Magnetic moments of VCrO2F2 (C2/c)

The starting structure is that of SbFeO2F2 (C2/c), with Fe replaced by Cr, and Sb replaced by V.

Method
VASP relaxed the atoms and the lattice in PBE+U, with PBE PAW potentials (O, F, V_pv, Cr_pv), a 520 eV cutoff, Gaussian smearing of 0.05 eV, U = 3.25 eV on V d, U = 3.7 eV on Cr d and 5×5×4 k-points along the computed cell's own vectors. r2SCAN was run once at that geometry, with no U, from the same starting spins. Its potential for Cr has the 3p shell in the core. The spins are collinear and spin–orbit coupling is left out, so no moment has an orbital part. An atom's moment is the part within a sphere round it, so the atoms' moments needn't add up to the cell's. In a test, such moments on V to Ni lay typically 0.2 to 0.4 μB from measured ordered moments. In a test, a search of spin orders like the one below ended with antiparallel spins for three in four known antiferromagnets, and with parallel ones for seven in eight ferromagnets.

Computing times, on virtual CPUs of a shared Intel Xeon server
Method | k-points | Work | Runs | Total CPU time
PBE+U (VASP) | 5×5×4 | 1 cell of 12 atoms, relaxed | 9 | 10 h
r2SCAN (VASP) | 5×5×4 | 1 cell of 12 atoms, fixed geometry | 1 | 92 min
A total includes any relaxation, mostly from another method's geometry, and further runs for band edges, spin states, other properties or references, whose cells and meshes can differ.

The atoms moved far, or the cell changed much in shape, as it relaxed. So its bonds may not be those of the starting structure. The PBE+U formation energy is against the pure elements, each relaxed by the same method but with no U on V or Cr. It includes the fitted corrections of Wang et al. (2021) that the Materials Project uses: −0.687 eV for each O, −0.462 eV for each F, −1.700 eV for each V and −1.999 eV for each Cr. In a test on known compounds, such values lay typically 0.05 eV per atom from measured enthalpies, and over 0.18 in one case of ten. It doesn't show whether the crystal is stable against other compounds.

Structure
The crystal is monoclinic (C2/c). Its 12-atom cell in extended XYZ format, in Å:
12
Lattice="5.9578 -2.5443 0.6725 5.9578 2.5443 0.6725 -0.7072 0 5.6504" pbc="T T T"
O 7.079 -1.912 0.824
O 4.483 -1.912 3.347
O 4.129 1.912 6.172
O 6.726 1.912 3.649
F 8.269 0.148 2.228
F 3.293 0.148 1.942
F 2.939 -0.148 4.767
F 7.915 -0.148 5.053
V 5.781 2.522 2.085
V 5.427 -2.522 4.91
Cr 2.979 1.272 0.336
Cr 2.625 -1.272 3.161

Spin moments in μB, in the same order of atoms:
PBE+U: −0.05 −0.05 −0.05 −0.05 0.00 0.00 0.00 0.00 1.89 1.89 2.98 2.98
r2SCAN: −0.05 −0.05 −0.05 −0.05 0.01 0.01 0.01 0.01 1.84 1.84 2.95 2.95

Results
Net spin moment of the 12-atom cell: PBE+U gives 10.00 μB, r2SCAN gives 10.00 μB
Formation energy: PBE+U gives −2.625 eV/atom
Volume: PBE+U gives 14.48 Å³ per atom

In PBE+U the state given has parallel spins, and a gap at the computed k-points. Its spins started with sizes of 3 μB on V and 4 μB on Cr. The crystal was first relaxed from a start with parallel spins, and two other patterns of signs were then tried at that geometry. The first state is the one given. The nearest other had antiparallel spins that cancel, and lay 20 meV per atom of Cr or V above it. An order that wasn't tried may lie lower. The relaxation kept the symmetry of the atoms and their starting spins. Any distortions of under 0.02 Å were then averaged out.